Relaxed structures: VFe

Films of VFe with (110) faces were cut to different thicknesses. Each has the bulk's composition, and bare surfaces. The in-plane lattice was held at the bulk's, and all atoms relaxed.

The (110) surface of VFe (Pm-3m), 6.1 Å film, spin-polarized, relaxed in PBE (VASP):
6
Lattice="2.8789 0 0 0 4.0714 0 0 0 17.0714" pbc="T T F"
V 1.439 0 6.46
Fe 0 2.036 6.691
Fe 0 0 8.536
V 1.439 2.036 8.536
Fe 0 2.036 10.381
V 1.439 0 10.612

The (110) surface of VFe (Pm-3m), 10.2 Å film, spin-polarized, relaxed in PBE (VASP) (doubtful):
10
Lattice="2.8789 0 0 0 4.0714 0 0 0 21.1428" pbc="T T F"
V 1.439 0 6.459
Fe 0 2.036 6.698
Fe 0 0 8.52
V 1.439 2.036 8.524
V 1.439 0 10.571
Fe 0 2.036 10.571
Fe 0 0 12.623
V 1.439 2.036 12.619
Fe 0 2.036 14.445
V 1.439 0 14.684

The (110) surface of VFe (Pm-3m), 12.2 Å film, spin-polarized, relaxed in PBE (VASP) (doubtful):
12
Lattice="2.8789 0 0 0 4.0714 0 0 0 23.1785" pbc="T T F"
V 1.439 0 6.456
Fe 0 2.036 6.701
Fe 0 0 8.523
V 1.439 2.036 8.526
V 1.439 0 10.583
Fe 0 2.036 10.564
Fe 0 0 12.615
V 1.439 2.036 12.595
V 1.439 0 14.653
Fe 0 2.036 14.656
Fe 0 0 16.478
V 1.439 2.036 16.722
